CoPdNi2Ge2Si2 (Pmm2)

CoPdNi2Ge2Si2 was built from CoNiGeSi (Pmm2; itself made from NiSi by substitution) by making a 1 + 1 superlattice of Co and Pd (010) planes ({100} on the underlying tetragonal axes).

How was it computed?
r2SCAN: meta-GGA DFT (VASP), gave the structure
PBEsol: plane-wave DFT (VASP), relaxed for itself
LDA: plane-wave DFT (GPAW), at the r2SCAN geometry
LDA (VWN): all-electron DFT (FLEUR), at the r2SCAN geometry

Computing times, on virtual CPUs of a shared Intel Xeon server
Method | k-points | One run
r2SCAN (VASP) | 13×8×6 | not given
r2SCAN (GPAW) | 13×8×6 | 5.3 min on 8 CPUs
PBEsol (VASP) | 13×8×6 | not given
LDA (GPAW) | 13×8×6 | 2.9 min on 6 CPUs
LDA (VWN) (FLEUR) | 13×8×6 | not given
rSCAN (GPAW) | 13×8×6 | 6.9 min on 8 CPUs
One run is the wall time to compute the 8-atom cell from scratch, at fixed geometry with those k-points, plus any analysis of its bands, orbitals and charges, which differs between methods.

The properties listed below are for a state with no moment on Co or Ni. The density of states is a broadened average over interpolated bands, and can be 20% or more from the value at the Fermi level itself.

What does the calculation predict?
Property | Method and value
Formation energy (eV/atom) | r2SCAN gives −0.243, PBEsol gives −0.400
Volume per atom (Å³) | r2SCAN gives 12.76, PBEsol gives 12.62
Density of states within 0.4 eV of E_F (states/eV per atom) | r2SCAN gives 0.23, PBEsol gives 0.27, LDA gives 0.27, LDA (VWN) gives 0.27

It has no band gap in r2SCAN. The machine-learned potential SevenNet-0 has no result, as it relaxes the crystal to another structure.

Where are the atoms?
The crystal is orthorhombic (Pmm2). Its primitive cell in JSON:
{"lattice_angstrom": [[3.2161, 0.0, 0.0], [0.0, 4.8166, 0.0], [0.0, 0.0, 6.5903]], "species": ["Si", "Si", "Pd", "Co", "Ni", "Ni", "Ge", "Ge"], "fractional": [[0.0, 0.1619, 0.0], [0.0, 0.175, 0.5], [0.0, 0.6522, 0.0], [0.0, 0.659, 0.5], [0.5, 0.3332, 0.2551], [0.5, 0.3332, 0.7449], [0.5, 0.8427, 0.2714], [0.5, 0.8427, 0.7286]]}